Relaxed structures from a DFT study of C on Te's site in Te (P3121)

They can include metastable forms and reference structures, such as a clean host or a free molecule. Learned potentials proposed many of the starting structures, and made any amorphous part.

A periodic cell (CTe53, charge -2), relaxed in r2SCAN+rVV10 with forces of up to 0.19 eV/Å left:
54
Lattice="-13.4167 0 0 -6.7084 -11.6192 0 -6.7084 3.8731 11.8911" pbc="T T T"
Te -14.01 -8.833 0.024
Te -9.493 -8.714 0.039
Te -11.729 -4.885 0.015
Te -7.291 -4.878 0
Te -5.008 -1.076 0.02
Te -9.51 -1.056 0.058
Te -13.725 -0.722 0.284
Te -18.66 -9.339 0.388
C -19.651 -10.872 1.539
Te -12.244 -7.73 1.998
Te -7.737 -7.515 1.983
Te -14.552 -3.946 1.958
Te -9.969 -3.804 2.02
Te -5.487 -3.85 1.992
Te -7.686 0.004 2.003
Te -3.129 -0.007 1.99
Te -16.843 -7.883 2.061
Te -13.768 1.056 3.381
Te -14.026 -6.702 3.93
Te -9.483 0.949 3.949
Te -4.931 1.041 3.946
Te -18.492 -6.731 4.016
Te -9.517 -6.63 3.963
Te -16.193 -2.859 3.953
Te -11.737 -2.785 3.953
Te -7.228 -2.804 3.953
Te -22.884 -8.812 5.928
Te -14.043 -8.812 5.934
Te -18.602 -8.959 5.968
Te -16.256 -4.962 5.985
Te -20.695 -4.919 5.98
Te -11.804 -4.889 5.965
Te -9.495 -1.115 6.002
Te -18.388 -1.03 5.964
Te -14.003 -1.04 5.989
Te -16.744 -7.794 7.904
Te -21.155 -7.701 7.93
Te -12.31 -7.687 7.918
Te -16.552 0.033 7.924
Te -12.241 0.073 7.902
Te -18.902 -3.853 7.957
Te -10.049 -3.866 8.003
Te -14.423 -3.845 7.976
Te -7.727 0.012 7.955
Te -14.137 -6.583 9.782
Te -22.924 -6.722 9.913
Te -18.405 -6.732 9.905
Te -20.679 -2.838 9.907
Te -16.203 -2.763 9.889
Te -9.476 1.029 9.928
Te -18.386 1.085 9.903
Te -13.975 1.116 9.853
Te -11.797 -2.9 9.967
Te -9.675 -1.169 11.828

A periodic cell (CTe53), relaxed in r2SCAN+rVV10 with forces of up to 0.23 eV/Å left:
54
Lattice="-13.4167 0 0 -6.7084 -11.6192 0 -6.7084 3.8731 11.8911" pbc="T T T"
Te -14.012 -8.845 0.041
Te -9.534 -8.743 0.047
Te -16.296 -4.984 0.022
Te -11.752 -4.93 0.018
Te -5.054 -1.084 0.043
Te -7.368 -4.926 0.057
Te -9.537 -1.068 0.1
Te -13.776 -0.711 0.12
Te -18.781 -9.102 0.199
C -19.692 -10.84 1.295
Te -16.883 -7.888 2.031
Te -12.243 -7.746 2.004
Te -7.817 -7.55 2.014
Te -14.51 -3.919 1.986
Te -5.539 -3.876 2.015
Te -10.01 -3.845 2.044
Te -7.672 -0.007 2.036
Te -3.267 -0.023 2.011
Te -13.266 0.832 3.309
Te -14.041 -6.75 3.935
Te -18.485 -6.677 3.972
Te -9.572 -6.613 3.973
Te -16.215 -2.865 3.966
Te -11.774 -2.812 3.982
Te -7.275 -2.815 3.986
Te -9.46 0.976 3.965
Te -5.007 1.017 3.977
Te -13.997 -8.866 5.932
Te -22.874 -8.824 5.919
Te -18.475 -8.771 5.963
Te -20.736 -4.924 5.985
Te -16.255 -4.933 5.988
Te -11.818 -4.934 5.952
Te -18.442 -1.078 5.985
Te -9.477 -1.088 6.008
Te -14.023 -1.042 6.016
Te -12.137 -7.756 7.863
Te -21.18 -7.735 7.944
Te -16.623 -0.003 7.929
Te -16.714 -7.784 7.956
Te -18.934 -3.874 7.965
Te -10.052 -3.876 7.965
Te -14.431 -3.849 7.964
Te -12.321 -0.12 7.986
Te -7.718 -0.014 7.989
Te -13.976 -6.641 9.755
Te -11.847 -2.819 9.835
Te -18.439 -6.706 9.928
Te -20.699 -2.864 9.921
Te -16.236 -2.801 9.912
Te -18.403 1.048 9.91
Te -22.916 -6.762 9.952
Te -9.453 1.018 9.964
Te -14.043 1.087 9.957

A periodic cell (CTe53, charge -1, net moment 1 μB), relaxed in r2SCAN+rVV10 with forces of up to 0.26 eV/Å left:
54
Lattice="-13.4167 0 0 -6.7084 -11.6192 0 -6.7084 3.8731 11.8911" pbc="T T T"
Te -14.007 -8.84 0.037
Te -11.739 -4.907 0.026
Te -7.327 -4.894 0.032
Te -5.024 -1.086 0.036
Te -9.516 -8.743 0.058
Te -9.534 -1.055 0.094
Te -18.736 -9.194 0.249
Te -13.779 -0.724 0.17
C -19.697 -10.85 1.359
Te -16.873 -7.892 2.037
Te -12.237 -7.746 2.002
Te -7.78 -7.528 2.002
Te -14.542 -3.93 1.976
Te -5.509 -3.863 2.01
Te -10.002 -3.828 2.049
Te -7.67 -0.003 2.027
Te -3.182 -0.033 2.006
Te -13.555 0.926 3.318
Te -14.035 -6.741 3.927
Te -9.484 0.961 3.946
Te -18.487 -6.722 3.991
Te -9.546 -6.633 3.971
Te -16.215 -2.877 3.975
Te -11.775 -2.805 3.984
Te -7.248 -2.812 3.975
Te -4.945 1.008 3.965
Te -14.011 -8.861 5.924
Te -22.868 -8.837 5.918
Te -18.55 -8.891 5.953
Te -16.265 -4.97 6
Te -20.712 -4.924 5.985
Te -11.818 -4.925 5.963
Te -18.407 -1.062 5.988
Te -9.486 -1.096 6.003
Te -14.029 -1.028 6
Te -16.739 -7.817 7.923
Te -21.171 -7.721 7.934
Te -12.213 -7.737 7.885
Te -16.568 0.004 7.933
Te -12.28 0.006 7.933
Te -18.919 -3.868 7.965
Te -14.439 -3.86 7.979
Te -10.067 -3.87 7.991
Te -7.737 -0.006 7.982
Te -14.044 -6.618 9.762
Te -22.916 -6.749 9.937
Te -18.415 -6.731 9.916
Te -20.688 -2.856 9.918
Te -11.833 -2.856 9.905
Te -16.223 -2.8 9.913
Te -18.392 1.059 9.912
Te -14.005 1.108 9.904
Te -9.478 1.024 9.953
Te -9.632 -1.141 11.883

A periodic cell (CTe116, charge -2), relaxed in r2SCAN+rVV10:
117
Lattice="11.1806 11.6192 5.9455 -11.1806 11.6192 -5.9455 -6.7084 11.6192 11.8911" pbc="T T T"
C -10.705 12.381 -4.464
Te -7.864 15.299 -3.849
Te -5.065 8.804 -1.974
Te -7.358 12.576 -1.983
Te -5.111 16.522 -2.008
Te -9.575 16.46 -1.913
Te -5.068 6.73 0.002
Te -0.625 6.732 -0.018
Te -7.303 10.532 0.013
Te -2.826 10.613 0.005
Te -9.599 14.354 0.011
Te -5.113 14.428 -0.033
Te -0.589 14.451 -0.008
Te -11.79 18.345 0.027
Te -7.31 18.313 0.005
Te -2.839 18.322 0.003
Te -0.354 22.515 0.241
Te -1.079 4.085 1.946
Te 1.158 7.732 1.989
Te -3.289 7.77 1.981
Te -5.536 11.598 1.986
Te -1.054 11.626 1.996
Te 3.426 11.61 1.989
Te -7.814 15.427 1.981
Te -12.229 15.462 1.964
Te -3.344 15.457 1.952
Te 1.173 15.488 1.982
Te -1.076 19.32 2.01
Te -14.496 19.377 2.005
Te -10.007 19.379 2.006
Te -5.51 19.368 1.969
Te 3.396 19.376 2.033
Te -3.194 23.228 1.974
Te -0.376 24.286 3.312
Te 3.839 8.722 3.943
Te -5.115 16.504 3.938
Te -7.301 20.439 3.932
Te -2.874 4.936 3.997
Te -5.078 8.784 3.971
Te -0.601 8.789 3.983
Te -7.317 12.627 3.975
Te 6.139 12.642 3.98
Te -2.846 12.664 3.978
Te 1.647 12.654 3.974
Te -9.536 16.508 3.985
Te -0.626 16.514 3.958
Te 3.892 16.536 3.95
Te -11.792 20.437 3.987
Te -2.84 20.354 3.986
Te 1.576 20.45 4.01
Te -4.993 24.254 3.965
Te 6.126 10.58 5.948
Te 3.893 14.484 5.949
Te -7.281 18.395 5.933
Te 1.592 18.355 5.946
Te -9.512 22.239 5.948
Te -0.574 22.256 5.91
Te -2.773 26.024 5.877
Te -7.318 10.566 5.953
Te -2.838 10.616 5.981
Te 1.655 10.604 5.962
Te -9.495 14.486 5.983
Te -5.102 14.456 5.955
Te -0.599 14.468 5.951
Te 8.36 14.537 5.955
Te -2.878 18.251 5.966
Te -11.76 18.357 5.952
Te -14.031 22.169 6.014
Te -5.028 22.18 5.952
Te -7.307 26.078 5.96
Te -5.549 11.623 7.939
Te 3.458 11.643 7.926
Te 1.167 15.538 7.922
Te 5.655 15.515 7.943
Te 3.372 19.346 7.945
Te -9.981 19.405 7.921
Te -5.506 19.451 7.896
Te -12.245 23.227 7.945
Te -3.151 23.162 7.884
Te 1.161 23.16 7.923
Te -7.726 23.278 7.925
Te -10.02 27.102 7.922
Te -5.511 27.102 7.924
Te -1.083 11.656 7.981
Te -3.366 15.476 7.983
Te -7.664 15.556 7.979
Te -1.114 19.263 7.957
Te -7.358 12.668 9.872
Te 1.661 12.674 9.906
Te -0.647 16.549 9.908
Te 3.865 16.531 9.93
Te -9.517 16.581 9.895
Te -2.877 20.297 9.918
Te -7.283 20.445 9.873
Te 1.599 20.398 9.923
Te -4.98 24.23 9.877
Te -0.595 24.223 9.921
Te -9.529 24.299 9.906
Te -7.289 28.138 9.91
Te -2.82 28.127 9.901
Te -2.89 12.626 9.982
Te -5.126 16.389 9.98
Te -5.07 32.039 9.965
Te -2.992 18.18 11.846
Te -0.618 14.453 11.892
Te 1.626 18.334 11.926
Te 6.103 18.336 11.911
Te -5.058 22.205 11.883
Te -0.614 22.168 11.908
Te -2.816 26.076 11.892
Te -5.055 29.96 11.926
Te -5.234 13.926 12.276
Te -1.154 19.278 13.837
Te 3.399 19.363 13.913
Te 1.19 23.216 13.885
Te -1.026 27.119 13.864
Te 1.656 20.417 15.913

A periodic cell (CTe116), relaxed in r2SCAN+rVV10:
117
Lattice="11.1806 11.6192 5.9455 -11.1806 11.6192 -5.9455 -6.7084 11.6192 11.8911" pbc="T T T"
C -10.743 12.384 -4.582
Te -7.894 15.336 -3.906
Te -5.044 8.793 -1.994
Te -7.306 12.593 -2.018
Te -9.545 16.529 -1.956
Te -5.087 16.522 -2.032
Te -5.083 14.444 -0.056
Te -5.053 6.726 -0.02
Te -0.612 6.724 -0.017
Te -7.276 10.556 -0.024
Te -2.811 10.614 -0.022
Te -9.525 14.46 -0.011
Te -0.562 14.459 -0.038
Te -2.803 18.326 -0.023
Te -11.775 18.36 0.007
Te -7.283 18.353 -0.015
Te -0.363 22.525 0.15
Te -12.197 15.474 1.933
Te -3.305 15.476 1.928
Te -1.075 4.072 1.976
Te -3.285 7.775 1.964
Te 1.171 7.75 1.971
Te -5.517 11.618 1.954
Te -1.04 11.635 1.97
Te 3.43 11.624 1.978
Te -7.751 15.475 1.976
Te 1.208 15.494 1.951
Te -1.031 19.332 1.963
Te -14.455 19.367 1.963
Te -9.988 19.385 1.992
Te -5.502 19.374 1.96
Te 3.459 19.354 1.981
Te -3.247 23.247 1.979
Te -0.044 24.16 3.338
Te -5.073 8.794 3.946
Te -7.314 12.638 3.932
Te -5.074 16.527 3.919
Te -0.583 16.524 3.926
Te 3.914 16.526 3.936
Te -7.286 20.422 3.934
Te -2.804 20.36 3.946
Te 1.655 20.399 3.946
Te -2.87 4.96 3.989
Te -0.589 8.797 3.959
Te 3.892 8.796 3.955
Te -2.824 12.675 3.951
Te 1.652 12.666 3.958
Te 6.147 12.659 3.963
Te -9.513 16.518 3.968
Te -11.772 20.412 3.972
Te -5.028 24.248 3.967
Te -2.727 26.045 5.843
Te -7.297 10.59 5.912
Te 1.643 10.616 5.944
Te 6.146 10.602 5.948
Te -9.505 14.473 5.947
Te -5.072 14.477 5.915
Te -0.585 14.489 5.919
Te 3.9 14.482 5.933
Te 8.378 14.551 5.95
Te -11.738 18.335 5.927
Te -2.838 18.294 5.932
Te 1.636 18.337 5.919
Te -7.266 18.376 5.929
Te -0.597 22.131 5.896
Te -9.503 22.229 5.934
Te -5.033 22.17 5.949
Te -7.281 26.077 5.924
Te -2.824 10.625 5.956
Te -14.008 22.184 5.994
Te -5.477 11.623 7.864
Te 3.437 11.647 7.921
Te -7.695 15.522 7.933
Te -3.325 15.508 7.939
Te 1.19 15.538 7.896
Te 5.67 15.514 7.919
Te -1.057 19.348 7.916
Te -9.969 19.392 7.905
Te -5.496 19.39 7.918
Te 3.411 19.354 7.912
Te -12.2 23.24 7.917
Te -3.194 23.187 7.89
Te 1.135 23.168 7.864
Te -7.718 23.267 7.908
Te -10.008 27.123 7.888
Te -5.472 27.099 7.889
Te -1.053 11.654 7.957
Te -7.249 12.714 9.812
Te 1.653 12.67 9.901
Te -5.067 16.414 9.928
Te 3.884 16.528 9.898
Te -9.512 16.574 9.887
Te -0.608 16.552 9.879
Te -7.276 20.417 9.882
Te -2.833 20.358 9.918
Te 1.637 20.411 9.886
Te -4.996 24.247 9.874
Te -0.589 24.246 9.885
Te -9.507 24.296 9.883
Te -7.257 28.127 9.865
Te -2.791 28.109 9.875
Te -5.023 31.996 9.922
Te -2.847 12.609 9.957
Te -0.605 14.475 11.866
Te -2.88 18.274 11.884
Te 1.651 18.353 11.901
Te 6.106 18.355 11.884
Te -5.049 22.212 11.871
Te -0.59 22.198 11.881
Te -2.797 26.067 11.868
Te -5.025 29.933 11.881
Te -5.349 14.087 12.156
Te -1.015 27.11 13.85
Te -1.073 19.352 13.852
Te 3.433 19.381 13.877
Te 1.194 23.24 13.861
Te 1.702 20.422 15.888

A periodic cell (CTe116, charge -1, net moment 1 μB), relaxed in r2SCAN+rVV10 with forces of up to 0.10 eV/Å left:
117
Lattice="11.1806 11.6192 5.9455 -11.1806 11.6192 -5.9455 -6.7084 11.6192 11.8911" pbc="T T T"
C -10.711 12.374 -4.532
Te -7.886 15.309 -3.883
Te -5.057 8.801 -1.987
Te -7.341 12.583 -2.006
Te -5.097 16.521 -2.023
Te -9.56 16.493 -1.94
Te -5.061 6.726 -0.014
Te -0.618 6.728 -0.019
Te -7.285 10.545 -0.009
Te -2.818 10.612 -0.011
Te -9.563 14.401 -0.006
Te -5.098 14.434 -0.046
Te -0.569 14.456 -0.027
Te -11.779 18.348 0.017
Te -7.295 18.331 -0.008
Te -2.816 18.322 -0.014
Te -0.371 22.519 0.191
Te -12.205 15.455 1.947
Te -3.322 15.461 1.938
Te -1.071 4.065 1.955
Te 1.162 7.741 1.979
Te -3.287 7.767 1.969
Te -5.521 11.607 1.966
Te -1.048 11.629 1.982
Te 3.421 11.614 1.984
Te -7.785 15.444 1.975
Te 1.196 15.489 1.964
Te -1.046 19.329 1.979
Te -14.469 19.367 1.986
Te -9.997 19.381 1.998
Te -5.505 19.371 1.958
Te 3.432 19.363 2.003
Te -3.211 23.238 1.973
Te -0.227 24.226 3.327
Te 3.865 8.761 3.944
Te -7.312 12.632 3.948
Te -5.095 16.512 3.925
Te -0.599 16.521 3.942
Te 3.897 16.538 3.939
Te -7.293 20.434 3.928
Te -2.864 4.939 3.988
Te -5.071 8.787 3.959
Te -0.598 8.793 3.97
Te 6.145 12.648 3.969
Te -2.838 12.669 3.965
Te 1.646 12.66 3.966
Te -9.525 16.511 3.972
Te -11.781 20.424 3.979
Te -2.817 20.363 3.956
Te 1.623 20.42 3.973
Te -5.006 24.249 3.958
Te -7.302 10.577 5.93
Te -5.087 14.458 5.933
Te -0.587 14.478 5.933
Te 3.9 14.482 5.936
Te 8.375 14.536 5.946
Te -11.755 18.341 5.938
Te -2.856 18.278 5.941
Te 1.617 18.347 5.934
Te -7.276 18.385 5.924
Te -9.506 22.232 5.939
Te -5.031 22.172 5.943
Te -0.587 22.196 5.892
Te -2.743 26.024 5.859
Te -7.29 26.074 5.935
Te -2.828 10.618 5.969
Te 1.651 10.607 5.954
Te 6.141 10.592 5.951
Te -9.499 14.477 5.96
Te -14.021 22.177 6.003
Te -5.498 11.617 7.893
Te 3.45 11.642 7.921
Te -7.681 15.534 7.95
Te 1.184 15.54 7.908
Te 5.666 15.512 7.925
Te -1.09 19.306 7.935
Te -9.981 19.395 7.91
Te -5.508 19.43 7.896
Te 3.398 19.351 7.929
Te -12.224 23.234 7.93
Te -3.178 23.17 7.884
Te 1.144 23.161 7.891
Te -7.721 23.272 7.914
Te -10.007 27.11 7.903
Te -5.487 27.095 7.9
Te -1.061 11.653 7.966
Te -3.341 15.486 7.953
Te -7.286 12.69 9.835
Te 1.657 12.671 9.899
Te -5.093 16.395 9.948
Te 3.879 16.531 9.909
Te -9.514 16.576 9.889
Te -0.622 16.552 9.894
Te -2.861 20.323 9.916
Te -7.284 20.434 9.872
Te 1.622 20.403 9.907
Te -4.988 24.239 9.872
Te -0.596 24.225 9.902
Te -9.516 24.3 9.893
Te -7.263 28.134 9.882
Te -2.801 28.109 9.883
Te -5.039 32.015 9.939
Te -2.865 12.618 9.964
Te -0.604 14.463 11.878
Te -2.939 18.219 11.865
Te 1.644 18.341 11.916
Te 6.11 18.34 11.9
Te -5.058 22.206 11.875
Te -0.609 22.174 11.898
Te -2.806 26.066 11.88
Te -5.034 29.944 11.901
Te -5.288 14.001 12.197
Te -1.119 19.311 13.84
Te 3.422 19.369 13.896
Te 1.187 23.221 13.868
Te -1.024 27.114 13.858
Te 1.677 20.419 15.894

A periodic cell (CTe53, charge -2), relaxed in r2SCAN+rVV10 with forces of up to 0.11 eV/Å left:
54
Lattice="-13.4167 0 0 -6.7084 -11.6192 0 -6.7084 3.8731 11.8911" pbc="T T T"
Te -9.494 -8.841 0.013
Te -13.896 -1.017 0.462
Te -11.05 0.006 1.542
Te -7.622 -0.097 1.769
Te -12.294 -7.868 1.946
Te -10.113 -3.958 1.885
Te -5.526 -3.821 1.934
Te -7.686 -7.756 1.963
Te -16.58 -7.648 1.969
Te -14.469 -4.005 2.015
Te -3.27 0.018 2.032
C -13.033 -0.238 2.189
Te -13.91 0.821 3.746
Te -7.272 -2.763 3.85
Te -9.467 0.869 3.777
Te -18.383 -6.69 3.907
Te -9.455 -6.745 3.893
Te -11.8 -2.957 3.894
Te -13.966 -6.84 3.96
Te -16.18 -2.905 3.964
Te -4.985 1.137 3.985
Te -18.453 -8.855 5.916
Te -22.935 -8.843 5.905
Te -11.791 -5.031 5.93
Te -7.314 -4.957 5.905
Te -5.068 -1.032 5.939
Te -14.075 -8.918 5.959
Te -16.249 -5.029 5.969
Te -14.034 -1.203 5.988
Te -9.583 -1.211 6.105
Te -21.175 -7.732 7.91
Te -16.654 -7.741 7.919
Te -18.999 -3.9 7.895
Te -14.404 -3.909 7.939
Te -16.745 0.017 7.944
Te -12.225 0.09 7.875
Te -9.943 -3.779 7.96
Te -7.721 0.053 7.955
Te -12.064 -7.648 8.066
Te -11.733 -2.776 9.847
Te -14.01 1.153 9.795
Te -23.003 -6.836 9.882
Te -18.431 -6.689 9.86
Te -20.778 -2.973 9.876
Te -16.184 -2.875 9.875
Te -18.485 0.967 9.926
Te -9.454 1.081 9.902
Te -13.874 -6.671 9.955
Te -13.977 -1 11.818
Te -20.918 -5.332 11.863
Te -25.021 -4.99 11.882
Te -18.608 -1.256 11.859
Te -9.565 -1.086 11.864
Te -11.784 2.82 11.868

A periodic cell (CTe53), relaxed in r2SCAN+rVV10 with forces of up to 0.11 eV/Å left:
54
Lattice="-13.4167 0 0 -6.7084 -11.6192 0 -6.7084 3.8731 11.8911" pbc="T T T"
Te -14.001 -8.852 0.018
Te -18.472 -8.779 0.027
Te -9.5 -8.773 0.022
Te -16.237 -4.979 0.015
Te -11.74 -4.992 0.007
Te -9.565 -1.06 0.068
Te -13.738 -0.925 0.29
C -13.354 0.057 1.907
Te -12.22 -7.769 2.003
Te -16.677 -7.746 1.995
Te -7.736 -7.673 1.988
Te -14.463 -3.976 2
Te -9.971 -3.907 2.004
Te -5.533 -3.89 1.974
Te -7.72 -0.014 2.004
Te -3.433 -0.047 1.982
Te -13.591 0.844 3.653
Te -9.498 -6.715 3.937
Te -16.211 -2.921 3.942
Te -7.276 -2.848 3.944
Te -9.491 0.997 3.928
Te -13.967 -6.755 3.972
Te -18.416 -6.692 3.953
Te -11.734 -2.912 3.951
Te -5.096 1.016 3.964
Te -22.881 -8.883 5.909
Te -13.997 -8.854 5.984
Te -18.402 -8.782 5.996
Te -20.726 -4.963 5.958
Te -16.256 -5.008 5.96
Te -11.766 -5.004 5.96
Te -14.058 -1.244 6.026
Te -18.488 -1.116 5.958
Te -9.482 -1.07 5.961
Te -21.163 -7.787 7.922
Te -12.2 -7.725 7.942
Te -18.94 -3.899 7.938
Te -14.436 -3.906 7.941
Te -9.963 -3.896 7.947
Te -12.27 -0.073 7.918
Te -16.665 -0.037 7.901
Te -16.66 -7.754 7.987
Te -7.727 -0.013 7.961
Te -13.988 -6.565 9.816
Te -22.889 -6.765 9.915
Te -18.459 -6.704 9.908
Te -20.691 -2.865 9.896
Te -16.233 -2.832 9.891
Te -11.738 -2.834 9.893
Te -18.407 0.999 9.891
Te -14.023 1.036 9.883
Te -9.453 1.036 9.928
Te -14.035 -1.074 11.889
Te -11.855 2.762 11.89

A periodic cell (CTe116), relaxed in r2SCAN+rVV10:
117
Lattice="11.1806 11.6192 5.9455 -11.1806 11.6192 -5.9455 -6.7084 11.6192 11.8911" pbc="T T T"
Te -5.068 8.809 -1.993
Te -7.3 12.638 -2.027
Te -5.054 16.54 -1.982
Te -9.514 16.566 -1.99
Te -5.072 6.734 -0.004
Te -0.62 6.739 0.004
Te -7.29 10.597 -0.025
Te -2.822 10.599 -0.004
Te -5.084 14.441 -0.018
Te -0.58 14.45 -0.013
Te -9.473 14.52 0.01
Te -7.302 18.343 0.003
Te -2.824 18.313 -0.001
Te -11.789 18.354 0.009
Te -0.312 22.263 0.294
C 0.092 23.372 1.842
Te -14.416 19.347 1.948
Te 3.445 3.874 1.985
Te -1.072 3.988 1.965
Te -3.301 7.766 1.981
Te 1.159 7.768 1.988
Te -5.519 11.617 1.969
Te -1.046 11.626 1.983
Te 3.44 11.629 1.981
Te -12.195 15.471 1.952
Te -7.71 15.505 2.013
Te -3.304 15.465 1.962
Te 1.189 15.485 1.978
Te -1.051 19.293 2.005
Te 3.457 19.341 1.992
Te -10.01 19.389 1.995
Te -5.52 19.363 1.979
Te -3.436 23.241 1.996
Te -0.208 24.2 3.559
Te 3.888 16.533 3.95
Te -2.854 4.94 3.971
Te -5.083 8.801 3.96
Te -0.624 8.816 3.963
Te 3.874 8.796 3.957
Te -7.306 12.652 3.952
Te -2.839 12.67 3.962
Te 1.643 12.663 3.958
Te 6.106 12.681 3.967
Te -5.076 16.506 3.955
Te -0.603 16.515 3.96
Te -9.529 16.554 3.959
Te -11.794 20.431 3.972
Te -7.303 20.392 3.962
Te -2.823 20.378 3.967
Te 1.654 20.4 3.951
Te -5.145 24.296 3.982
Te 1.622 10.594 5.945
Te 6.042 10.585 5.944
Te -9.531 14.48 5.946
Te 3.877 14.469 5.949
Te -11.765 18.335 5.94
Te 1.638 18.356 5.931
Te -0.564 22.198 5.906
Te -2.75 26.052 5.887
Te -7.298 10.605 5.964
Te -2.839 10.61 5.96
Te -5.08 14.431 5.961
Te -0.598 14.46 5.96
Te 8.356 14.51 5.957
Te -7.299 18.318 5.958
Te -2.819 18.318 5.974
Te -14.013 22.216 5.999
Te -9.515 22.21 5.953
Te -5.063 22.203 5.956
Te -7.302 26.093 5.958
Te 3.399 11.617 7.929
Te -7.765 15.501 7.929
Te -3.304 15.47 7.945
Te 1.181 15.532 7.925
Te 5.65 15.505 7.934
Te -9.993 19.372 7.919
Te 3.419 19.372 7.921
Te -12.206 23.239 7.928
Te -7.73 23.248 7.93
Te -3.218 23.209 7.891
Te 1.179 23.215 7.882
Te -9.985 27.119 7.932
Te -5.49 27.108 7.921
Te -5.517 11.629 7.957
Te -1.059 11.623 7.954
Te -5.513 19.333 7.95
Te -1.048 19.347 7.955
Te -2.836 12.647 9.947
Te -7.257 12.672 9.938
Te 1.634 12.661 9.919
Te -5.074 16.48 9.947
Te -9.55 16.564 9.893
Te -0.607 16.572 9.908
Te 3.866 16.552 9.913
Te -7.302 20.422 9.903
Te -2.818 20.396 9.928
Te 1.647 20.429 9.908
Te -9.521 24.292 9.901
Te -5.013 24.264 9.876
Te -0.571 24.268 9.891
Te -7.271 28.145 9.894
Te -2.799 28.122 9.881
Te -4.988 31.965 9.9
Te -5.079 14.438 11.942
Te -0.59 14.48 11.893
Te -2.818 18.337 11.933
Te 6.121 18.339 11.888
Te 1.664 18.369 11.916
Te -5.045 22.221 11.885
Te -0.557 22.229 11.914
Te -2.813 26.069 11.885
Te -5.016 29.91 11.895
Te -1.025 19.378 13.891
Te 3.459 19.385 13.896
Te 1.221 23.266 13.909
Te -1.034 27.11 13.869
Te 1.711 20.43 15.899

A periodic cell (CTe53), relaxed in r2SCAN+rVV10 with forces of up to 0.10 eV/Å left:
54
Lattice="-13.4167 0 0 -6.7084 -11.6192 0 -6.7084 3.8731 11.8911" pbc="T T T"
Te -2.925 -4.955 0.01
Te -11.812 -4.938 0.011
Te -9.583 -0.892 0.169
Te -13.013 -0.262 1.256
C -10.932 -0.149 1.549
Te -16.829 -7.659 1.903
Te -14.551 -3.887 1.933
Te -3.414 -0.037 1.947
Te -12.224 -7.729 1.98
Te -7.764 -7.706 1.959
Te -10.046 -3.971 2.019
Te -5.566 -3.838 1.981
Te -7.616 0.08 2.034
Te -10.214 0.669 3.285
Te -13.654 0.77 3.793
Te -9.52 -6.752 3.926
Te -18.482 -6.668 3.927
Te -13.994 -6.712 3.928
Te -16.256 -2.84 3.92
Te -11.77 -2.965 3.983
Te -7.325 -2.822 3.962
Te -5.077 1.07 3.974
Te -22.93 -8.859 5.945
Te -14.025 -8.828 5.934
Te -16.301 -4.925 5.931
Te -7.336 -4.944 5.934
Te -18.444 -8.761 5.96
Te -11.863 -5.105 5.955
Te -18.53 -1.059 5.99
Te -14.033 -1.189 6.052
Te -9.751 -1.233 6.076
Te -12.228 -7.754 7.933
Te -21.222 -7.728 7.91
Te -9.999 -3.916 7.899
Te -18.966 -3.842 7.922
Te -14.51 -3.816 7.924
Te -12.193 -0.011 7.901
Te -7.909 0.016 7.901
Te -16.699 -7.685 7.987
Te -16.769 0.061 7.965
Te -23.073 -6.452 9.682
Te -11.825 -2.764 9.834
Te -13.956 -6.798 9.925
Te -18.533 -6.651 9.867
Te -20.729 -2.786 9.876
Te -16.272 -2.792 9.874
Te -14.032 1.038 9.853
Te -18.548 1.102 9.909
Te -9.535 1.067 9.919
Te -11.938 -4.916 11.724
Te -20.729 -4.886 11.867
Te -16.243 -4.91 11.886
Te -14.045 -1.064 11.872
Te -11.965 2.816 11.874

A periodic cell (CTe53, charge -1, net moment 1 μB), relaxed in r2SCAN+rVV10 with forces of up to 0.20 eV/Å left:
54
Lattice="-13.4167 0 0 -6.7084 -11.6192 0 -6.7084 3.8731 11.8911" pbc="T T T"
Te -14.014 -8.833 0.006
Te -9.54 -8.785 0.005
Te -16.277 -4.98 0.012
Te -7.346 -4.931 0.011
Te -5.051 -1.096 0.009
Te -9.558 -1.016 0.053
Te -13.713 -0.901 0.457
Te -16.728 -7.774 1.966
Te -12.239 -7.741 1.985
Te -7.765 -7.704 1.98
Te -14.501 -3.97 2.002
Te -5.542 -3.879 1.986
Te -10.043 -3.811 1.992
Te -7.685 0.008 1.992
Te -3.242 -0.016 1.985
C -12.948 -0.147 2.138
Te -13.772 0.851 3.663
Te -14.011 -6.719 3.939
Te -9.518 -6.701 3.929
Te -16.239 -2.909 3.946
Te -7.287 -2.824 3.943
Te -11.823 -2.747 3.889
Te -9.492 1.024 3.891
Te -5.026 1.047 3.94
Te -18.45 -6.759 3.95
Te -18.471 -8.884 5.943
Te -22.915 -8.844 5.905
Te -11.829 -4.887 5.904
Te -7.326 -4.94 5.949
Te -18.486 -1.044 5.948
Te -9.516 -1.026 5.939
Te -14.021 -8.813 5.964
Te -16.291 -5.009 5.966
Te -14.1 -1.204 6.008
Te -21.165 -7.767 7.905
Te -12.278 -7.642 7.937
Te -18.965 -3.875 7.93
Te -14.48 -3.885 7.928
Te -10.035 -3.854 7.91
Te -12.304 -0.063 7.929
Te -16.721 0.049 7.931
Te -16.685 -7.794 7.951
Te -7.763 0.012 7.952
Te -22.887 -6.732 9.893
Te -18.439 -6.747 9.894
Te -14.039 -6.592 9.869
Te -20.716 -2.846 9.885
Te -16.249 -2.817 9.876
Te -11.794 -2.839 9.892
Te -9.481 1.048 9.937
Te -18.467 1.103 9.901
Te -14.039 1.053 9.9
Te -11.819 -4.958 11.888
Te -18.487 -1.032 11.888
